Relaxed structures: LaTaN2O

In LaTaN2O, one N atom in 12 (4-fold site) was replaced by C or Ge. All runs used one cell of 30 atoms, in which the atoms and the lattice relaxed.

LaTaN2O (P21/m), relaxed in r2SCAN+D3(BJ):
{"group": "P2_1/m", "cell": {"a": 5.836, "b": 3.965, "c": 7.996, "beta": 110.81}, "sites": [["La", "2e", 0.2267, 0.75, 0.1841], ["N", "2e", 0.041, 0.25, 0.6151], ["N", "2e", 0.0413, 0.75, 0.8662], ["O", "2e", 0.4853, 0.75, 0.7304], ["Ta", "2e", 0.1434, 0.75, 0.6626]]}

LaTaN2O (P21/m), relaxed in HISS:
{"group": "P2_1/m", "cell": {"a": 5.851, "b": 3.918, "c": 8.093, "beta": 110.48}, "sites": [["La", "2e", 0.2267, 0.75, 0.1794], ["N", "2e", 0.026, 0.25, 0.6126], ["N", "2e", 0.0376, 0.75, 0.8645], ["O", "2e", 0.4765, 0.75, 0.735], ["Ta", "2e", 0.1376, 0.75, 0.6632]]}

C substituting for N (4-fold site) in LaTaN2O (P21/m), 1 in 12, spin-polarized, relaxed in HSE06:
30
Lattice="5.8777 -3.9249 -0.0184 -3.0432 0.0002 -7.601 5.8781 7.8504 -0.0189" pbc="T T T"
N 2.218 -2.963 -6.577
N 2.198 0.992 -6.594
N 2.236 4.915 -6.567
La 3.621 -0.98 -6.261
La 3.635 2.942 -6.255
La 3.664 6.868 -6.14
O -0.739 1.036 -5.562
O 5.156 0.971 -5.643
O 5.141 4.861 -5.592
Ta 1.054 1.008 -5.051
Ta 6.932 0.974 -5.066
Ta 6.93 4.886 -5.069
N 1.498 -0.979 -4.731
N 7.452 2.934 -4.661
N 1.603 2.951 -4.653
N 7.078 0.979 -2.957
N 7.171 4.911 -2.956
N 1.311 0.981 -2.935
Ta 1.862 -0.984 -2.698
Ta 7.628 2.934 -2.563
Ta 1.762 2.958 -2.544
O 3.687 -1 -2.261
O 9.406 2.921 -2.001
O 3.541 2.988 -1.985
La 5.053 -2.958 -1.385
La 5.037 0.979 -1.398
La 5.055 4.926 -1.358
N 6.467 -0.988 -1.035
N 6.451 2.947 -1.046
C 6.58 6.874 -1.031

C substituting for N (4-fold site) in LaTaN2O (P21/m), 1 in 12, spin-polarized, relaxed in PBEsol:
30
Lattice="5.8335 -3.9074 -0.0025 -3.0407 0.0001 -7.5874 5.8352 7.8172 -0.0034" pbc="T T T"
N 2.215 -2.949 -6.565
N 2.187 0.989 -6.578
N 2.236 4.894 -6.555
La 3.593 -0.974 -6.238
La 3.614 2.928 -6.235
La 3.644 6.838 -6.128
O -0.749 1.034 -5.57
O 5.111 0.967 -5.649
O 5.097 4.839 -5.597
Ta 1.039 1.001 -5.031
Ta 6.879 0.971 -5.038
Ta 6.878 4.866 -5.037
N 1.496 -0.975 -4.723
N 1.612 2.939 -4.645
N 7.422 2.921 -4.639
N 1.259 0.982 -2.914
N 6.985 0.976 -2.927
N 7.074 4.884 -2.921
Ta 1.82 -0.978 -2.666
Ta 7.559 2.919 -2.534
Ta 1.735 2.951 -2.531
O 3.641 -0.993 -2.191
O 9.33 2.91 -1.943
O 3.509 2.974 -1.946
La 4.993 -2.941 -1.361
La 4.973 0.976 -1.371
La 5.004 4.903 -1.339
N 6.394 -0.978 -1.004
N 6.379 2.929 -1.014
C 6.49 6.844 -1.009

C substituting for N (4-fold site) in LaTaN2O (P21/m), 1 in 12, spin-polarized, relaxed in r2SCAN:
30
Lattice="5.8774 -3.9633 -0.0281 -3.0304 0 -7.5183 5.877 7.926 -0.0279" pbc="T T T"
N 2.217 -2.992 -6.512
N 2.194 0.999 -6.529
N 2.242 4.965 -6.502
La 3.626 -0.989 -6.174
La 3.642 2.968 -6.17
La 3.679 6.936 -6.051
O 5.132 0.979 -5.582
O -0.77 1.052 -5.479
O 5.109 4.901 -5.516
Ta 1.038 1.018 -4.994
Ta 6.92 0.983 -5.023
Ta 6.915 4.931 -5.022
N 1.415 -0.989 -4.694
N 1.55 2.98 -4.616
N 7.394 2.96 -4.633
N 1.383 0.992 -2.898
N 7.14 0.987 -2.925
N 7.245 4.955 -2.928
Ta 1.889 -0.993 -2.686
Ta 7.652 2.958 -2.551
Ta 1.785 2.989 -2.521
O 3.738 -1.008 -2.306
O 9.446 2.946 -2.016
O 3.579 3.02 -1.986
La 5.056 -2.987 -1.403
La 5.035 0.988 -1.416
La 5.067 4.975 -1.375
N 6.477 -1.001 -1.03
N 6.462 2.974 -1.043
C 6.606 6.943 -1.031

C substituting for N (4-fold site) in LaTaN2O (P21/m), 1 in 12, spin-polarized, relaxed in r2SCAN+D3(BJ):
30
Lattice="5.8492 -3.9763 -0.0387 -3.0017 -0.0001 -7.4211 5.848 7.9507 -0.0381" pbc="T T T"
N 2.178 0.999 -6.458
N 2.201 -3.002 -6.441
N 2.231 4.983 -6.432
La 3.61 -0.992 -6.08
La 3.627 2.975 -6.078
La 3.671 6.959 -5.957
O 5.081 0.982 -5.509
O -0.797 1.057 -5.387
O 5.052 4.914 -5.427
Ta 6.877 0.986 -4.975
Ta 6.868 4.944 -4.97
Ta 1.02 1.021 -4.933
N 1.351 -0.992 -4.644
N 1.505 2.989 -4.569
N 7.315 2.968 -4.596
N 1.431 0.995 -2.858
N 7.156 0.989 -2.893
N 7.267 4.97 -2.898
Ta 1.907 -0.995 -2.666
Ta 1.799 2.999 -2.492
Ta 7.638 2.965 -2.534
O 3.768 -1.011 -2.341
O 3.602 3.03 -1.985
O 9.444 2.953 -2.031
La 5.041 -2.998 -1.417
La 5.017 0.99 -1.429
La 5.059 4.993 -1.388
N 6.46 -1.007 -1.022
N 6.446 2.983 -1.036
C 6.605 6.967 -1.022

C substituting for N (4-fold site) in LaTaN2O (P21/m), 1 in 12, spin-polarized, relaxed in HISS:
30
Lattice="5.8669 -3.927 -0.0273 -3.0258 0.0004 -7.5567 5.8672 7.8544 -0.028" pbc="T T T"
N 2.197 0.992 -6.556
N 2.214 -2.963 -6.539
N 2.232 4.917 -6.528
La 3.629 -0.981 -6.227
La 3.641 2.944 -6.222
La 3.669 6.872 -6.101
O 5.145 0.972 -5.609
O 5.13 4.866 -5.558
O -0.737 1.034 -5.52
Ta 6.921 4.889 -5.052
Ta 1.057 1.008 -5.025
Ta 6.922 0.975 -5.048
N 1.479 -0.979 -4.703
N 7.414 2.936 -4.646
N 1.578 2.952 -4.629
N 7.099 0.979 -2.954
N 7.188 4.915 -2.956
N 1.339 0.979 -2.926
Ta 1.868 -0.984 -2.69
Ta 7.62 2.937 -2.565
Ta 1.766 2.958 -2.536
O 3.695 -1 -2.277
O 9.401 2.924 -2.022
O 3.546 2.988 -1.992
La 5.044 -2.96 -1.391
La 5.028 0.98 -1.405
La 5.045 4.928 -1.364
N 6.448 2.95 -1.058
N 6.465 -0.991 -1.047
C 6.582 6.877 -1.035

Ge substituting for N (4-fold site) in LaTaN2O (P21/m), 1 in 12, spin-polarized, relaxed in HSE06:
30
Lattice="5.7632 -3.9587 0.0121 -2.9954 0.0436 -7.7553 5.6946 7.8139 -0.0289" pbc="T T T"
N 2.025 1.049 -6.72
N 2.103 4.966 -6.659
N 2.122 -3.107 -6.585
La 3.503 2.943 -6.387
La 3.4 -0.955 -6.336
O 4.968 0.946 -5.905
La 3.607 6.852 -5.754
O -0.891 1.19 -5.632
O 4.757 4.701 -5.263
Ta 6.67 0.916 -5.154
Ta 0.9 1.096 -5.181
Ta 6.619 4.811 -5.079
N 1.142 -0.967 -4.943
N 7.101 2.84 -4.651
N 1.529 2.97 -4.718
O 3.76 -0.564 -3.445
Ta 1.991 -0.851 -3.087
N 7.123 4.911 -3.083
N 6.826 0.928 -2.97
N 1.162 0.964 -3.032
Ta 7.425 2.877 -2.611
Ta 1.608 2.977 -2.593
O 9.259 2.802 -2.149
O 3.359 3.033 -1.95
La 4.776 0.934 -1.442
La 4.952 4.876 -1.285
La 4.941 -3.055 -1.2
N 6.166 -1.066 -1.062
N 6.251 2.934 -1.097
Ge 2.09 -1.284 -0.579

Ge substituting for N (4-fold site) in LaTaN2O (P21/m), 1 in 12, spin-polarized, relaxed in PBEsol:
30
Lattice="5.7339 -3.9597 0.0091 -2.9766 0.0427 -7.6412 5.6546 7.8 -0.0259" pbc="T T T"
N 2.034 1.046 -6.636
N 2.116 4.969 -6.578
N 2.125 -3.11 -6.498
La 3.504 2.946 -6.287
La 3.385 -0.956 -6.233
O 4.935 0.94 -5.869
La 3.576 6.844 -5.675
O -0.894 1.183 -5.585
Ta 6.629 0.907 -5.09
Ta 0.894 1.096 -5.106
O 4.678 4.704 -5.099
Ta 6.557 4.813 -4.991
N 1.128 -0.962 -4.883
N 1.528 2.966 -4.659
N 7.034 2.836 -4.601
O 3.757 -0.546 -3.435
Ta 1.989 -0.841 -3.03
N 1.148 0.961 -2.953
N 7.066 4.904 -3.003
N 6.786 0.921 -2.919
Ta 7.384 2.862 -2.572
Ta 1.597 2.973 -2.542
O 9.229 2.787 -2.129
O 3.346 3.025 -1.88
La 4.739 0.934 -1.427
La 4.917 4.861 -1.303
La 4.883 -3.053 -1.197
N 6.192 2.913 -1.068
N 6.102 -1.063 -1.034
Ge 2.161 -1.417 -0.56

Ge substituting for N (4-fold site) in LaTaN2O (P21/m), 1 in 12, spin-polarized, relaxed in r2SCAN:
30
Lattice="5.7579 -3.9935 -0.0094 -2.9684 0.0372 -7.6678 5.6897 7.8829 -0.0397" pbc="T T T"
N 2.05 1.053 -6.656
N 2.129 5.012 -6.598
N 2.105 -3.133 -6.541
La 3.422 -0.976 -6.277
La 3.538 2.966 -6.301
O 4.966 0.933 -5.894
La 3.62 6.916 -5.657
O -0.892 1.191 -5.559
Ta 6.669 0.918 -5.133
Ta 0.91 1.101 -5.122
O 4.723 4.76 -5.135
Ta 6.608 4.864 -5.038
N 1.105 -0.974 -4.888
N 1.515 2.993 -4.683
N 7.013 2.863 -4.641
O 3.803 -0.615 -3.434
Ta 2.02 -0.873 -3.061
N 7.22 4.946 -3.08
N 6.87 0.928 -2.953
N 1.228 0.971 -2.993
Ta 7.436 2.882 -2.624
Ta 1.627 2.995 -2.566
O 9.296 2.813 -2.216
O 3.383 3.051 -1.919
La 4.776 0.949 -1.451
La 4.957 4.921 -1.311
La 4.883 -3.053 -1.247
N 6.154 -1.078 -1.078
N 6.273 2.968 -1.103
Ge 2.091 -1.274 -0.555

Ge substituting for N (4-fold site) in LaTaN2O (P21/m), 1 in 12, spin-polarized, relaxed in r2SCAN+D3(BJ):
30
Lattice="5.7292 -4.0054 -0.0377 -2.9207 0.0301 -7.5464 5.6593 7.9032 -0.0552" pbc="T T T"
N 2.071 1.052 -6.573
N 2.094 -3.153 -6.474
N 2.151 5.031 -6.516
La 3.427 -0.992 -6.198
La 3.563 2.972 -6.196
O 4.951 0.911 -5.877
O -0.884 1.182 -5.472
La 3.61 6.937 -5.547
Ta 6.645 0.91 -5.104
Ta 0.923 1.099 -5.053
O 4.674 4.788 -4.991
Ta 6.571 4.885 -4.991
N 1.088 -0.976 -4.819
N 6.902 2.867 -4.614
N 1.509 2.995 -4.628
O 3.828 -0.644 -3.403
N 7.266 4.951 -3.071
Ta 2.042 -0.885 -3.017
N 6.881 0.922 -2.933
N 1.277 0.97 -2.94
Ta 7.416 2.873 -2.627
Ta 1.639 2.996 -2.524
O 9.294 2.812 -2.284
O 3.394 3.054 -1.875
La 4.763 0.958 -1.461
La 4.821 -3.044 -1.292
La 4.945 4.936 -1.341
N 6.119 -1.086 -1.09
N 6.27 2.982 -1.105
Ge 2.109 -1.288 -0.52

Ge substituting for N (4-fold site) in LaTaN2O (P21/m), 1 in 12, spin-polarized, relaxed in HISS:
30
Lattice="5.757 -3.9597 0.0002 -2.9766 0.043 -7.7079 5.688 7.8152 -0.0394" pbc="T T T"
N 2.034 1.047 -6.681
N 2.12 -3.104 -6.552
N 2.107 4.968 -6.619
La 3.514 2.942 -6.351
La 3.418 -0.957 -6.301
O 4.97 0.944 -5.88
La 3.614 6.855 -5.708
O -0.881 1.184 -5.588
Ta 0.909 1.092 -5.154
O 4.757 4.708 -5.236
Ta 6.671 0.917 -5.139
Ta 6.619 4.813 -5.071
N 1.138 -0.967 -4.907
N 1.513 2.969 -4.697
N 7.068 2.844 -4.64
O 3.763 -0.585 -3.436
Ta 1.999 -0.863 -3.072
N 7.154 4.912 -3.094
N 6.85 0.926 -2.971
N 1.192 0.962 -3.025
Ta 7.42 2.874 -2.618
Ta 1.614 2.972 -2.586
O 9.259 2.802 -2.178
O 3.364 3.026 -1.951
La 4.774 0.933 -1.448
La 4.94 4.877 -1.291
La 4.932 -3.05 -1.217
N 6.169 -1.067 -1.079
N 6.257 2.941 -1.112
Ge 2.079 -1.253 -0.567
